Relaxed structures: Mg2SeTe

In Mg2SeTe, every Mg atom was replaced by Ca, Sr or Ba. Each began in the structure of Mg2SeTe, and the atoms and the lattice relaxed within its symmetry.

Mg2SeTe (P4/mmm), relaxed in N12 (VASP):
{"group": "P4/mmm", "cell": {"a": 4.013, "c": 5.657}, "sites": [["Mg", "1a", 0, 0, 0], ["Mg", "1d", 0.5, 0.5, 0.5], ["Se", "1c", 0.5, 0.5, 0], ["Te", "1b", 0, 0, 0.5]]}

Mg2SeTe (P4/mmm), relaxed in rev-vdW-DF2 (CP2K):
{"group": "P4/mmm", "cell": {"a": 4.109, "c": 5.791}, "sites": [["Mg", "1a", 0, 0, 0], ["Mg", "1d", 0.5, 0.5, 0.5], ["Se", "1c", 0.5, 0.5, 0], ["Te", "1b", 0, 0, 0.5]]}

Ca2SeTe (P4/mmm), relaxed in r2SCAN (our DFT code):
{"group": "P4/mmm", "cell": {"a": 4.366, "c": 6.175}, "sites": [["Ca", "1a", 0, 0, 0], ["Ca", "1d", 0.5, 0.5, 0.5], ["Se", "1c", 0.5, 0.5, 0], ["Te", "1b", 0, 0, 0.5]]}

Ca2SeTe (P4/mmm), relaxed in N12 (VASP):
{"group": "P4/mmm", "cell": {"a": 4.315, "c": 6.104}, "sites": [["Ca", "1a", 0, 0, 0], ["Ca", "1d", 0.5, 0.5, 0.5], ["Se", "1c", 0.5, 0.5, 0], ["Te", "1b", 0, 0, 0.5]]}

Ca2SeTe (P4/mmm), relaxed in LAK (VASP):
{"group": "P4/mmm", "cell": {"a": 4.417, "c": 6.236}, "sites": [["Ca", "1a", 0, 0, 0], ["Ca", "1d", 0.5, 0.5, 0.5], ["Se", "1c", 0.5, 0.5, 0], ["Te", "1b", 0, 0, 0.5]]}

Ca2SeTe (P4/mmm), relaxed in rev-vdW-DF2 (CP2K):
{"group": "P4/mmm", "cell": {"a": 4.357, "c": 6.161}, "sites": [["Ca", "1a", 0, 0, 0], ["Ca", "1d", 0.5, 0.5, 0.5], ["Se", "1c", 0.5, 0.5, 0], ["Te", "1b", 0, 0, 0.5]]}

Sr2SeTe (P4/mmm), relaxed in N12 (VASP):
{"group": "P4/mmm", "cell": {"a": 4.555, "c": 6.444}, "sites": [["Se", "1c", 0.5, 0.5, 0], ["Sr", "1a", 0, 0, 0], ["Sr", "1d", 0.5, 0.5, 0.5], ["Te", "1b", 0, 0, 0.5]]}

Sr2SeTe (P4/mmm), relaxed in LAK (VASP):
{"group": "P4/mmm", "cell": {"a": 4.647, "c": 6.573}, "sites": [["Se", "1c", 0.5, 0.5, 0], ["Sr", "1a", 0, 0, 0], ["Sr", "1d", 0.5, 0.5, 0.5], ["Te", "1b", 0, 0, 0.5]]}

Sr2SeTe (P4/mmm), relaxed in rev-vdW-DF2 (CP2K):
{"group": "P4/mmm", "cell": {"a": 4.588, "c": 6.49}, "sites": [["Se", "1c", 0.5, 0.5, 0], ["Sr", "1a", 0, 0, 0], ["Sr", "1d", 0.5, 0.5, 0.5], ["Te", "1b", 0, 0, 0.5]]}

Ba2SeTe (P4/mmm), relaxed in r2SCAN (our DFT code):
{"group": "P4/mmm", "cell": {"a": 4.858, "c": 6.873}, "sites": [["Ba", "1a", 0, 0, 0], ["Ba", "1d", 0.5, 0.5, 0.5], ["Se", "1c", 0.5, 0.5, 0], ["Te", "1b", 0, 0, 0.5]]}

Ba2SeTe (P4/mmm), relaxed in N12 (VASP):
{"group": "P4/mmm", "cell": {"a": 4.81, "c": 6.806}, "sites": [["Ba", "1a", 0, 0, 0], ["Ba", "1d", 0.5, 0.5, 0.5], ["Se", "1c", 0.5, 0.5, 0], ["Te", "1b", 0, 0, 0.5]]}

Ba2SeTe (P4/mmm), relaxed in LAK (VASP):
{"group": "P4/mmm", "cell": {"a": 4.912, "c": 6.948}, "sites": [["Ba", "1a", 0, 0, 0], ["Ba", "1d", 0.5, 0.5, 0.5], ["Se", "1c", 0.5, 0.5, 0], ["Te", "1b", 0, 0, 0.5]]}

Ba2SeTe (P4/mmm), relaxed in rev-vdW-DF2 (CP2K):
{"group": "P4/mmm", "cell": {"a": 4.855, "c": 6.868}, "sites": [["Ba", "1a", 0, 0, 0], ["Ba", "1d", 0.5, 0.5, 0.5], ["Se", "1c", 0.5, 0.5, 0], ["Te", "1b", 0, 0, 0.5]]}
